Relaxed structures: Ti2In2N

Superlattices of Ti2In2N and Ti2Al2N were built with (11-20) interfaces. Each has n planes of In and then n of Al, and n was varied. Indices refer to the conventional cell of the ordered crystal (R-3m). Each stands free: its atoms and lattice relaxed, so the two kinds of layer share one in-plane lattice. The two pure crystals are given unstrained, in the same structure.

Ti2In2N (R-3m), relaxed in r2SCAN (VASP):
{"group": "R-3m", "cell": {"a": 3.128, "c": 29.175}, "sites": [["In", "6c", 0, 0, 0.4514], ["N", "3a", 0, 0, 0], ["Ti", "6c", 0, 0, 0.2958]]}

Ti2In2N (R-3m), relaxed in PBEsol (VASP):
{"group": "R-3m", "cell": {"a": 3.12, "c": 28.724}, "sites": [["In", "6c", 0, 0, 0.4512], ["N", "3a", 0, 0, 0], ["Ti", "6c", 0, 0, 0.2967]]}

Ti2AlInN (P2/m), 1 + 1 superlattice, relaxed in PBEsol (VASP):
{"group": "P2/m", "cell": {"a": 5.22, "b": 3.035, "c": 9.712, "beta": 100.93}, "sites": [["Al", "2m", 0.4572, 0, 0.3586], ["In", "2n", 0.042, 0.5, 0.6437], ["N", "1a", 0, 0, 0], ["N", "1e", 0.5, 0.5, 0], ["Ti", "2m", 0.2947, 0, 0.8829], ["Ti", "2n", 0.211, 0.5, 0.1188]]}

Ti2AlInN (P2/c), 2 + 2 superlattice, relaxed in PBEsol (VASP):
{"group": "P2/c", "cell": {"a": 9.709, "b": 6.064, "c": 5.228, "beta": 100.85}, "sites": [["Al", "4g", 0.3584, 0.3816, 0.7093], ["In", "4g", 0.3563, 0.1318, 0.2072], ["N", "2e", 0, 0.1251, 0.75], ["N", "2e", 0, 0.3748, 0.25], ["Ti", "4g", 0.1165, 0.1278, 0.4602], ["Ti", "4g", 0.1194, 0.3783, 0.9551]]}

Ti2Al2N (R-3m), unstable to distortion according to a learned potential, relaxed in r2SCAN (VASP):
{"group": "R-3m", "cell": {"a": 2.972, "c": 28.168}, "sites": [["Al", "6c", 0, 0, 0.4537], ["N", "3a", 0, 0, 0], ["Ti", "6c", 0, 0, 0.2915]]}

Ti2Al2N (R-3m), unstable to distortion according to a learned potential, relaxed in PBEsol (VASP):
{"group": "R-3m", "cell": {"a": 2.957, "c": 28.048}, "sites": [["Al", "6c", 0, 0, 0.4534], ["N", "3a", 0, 0, 0], ["Ti", "6c", 0, 0, 0.292]]}
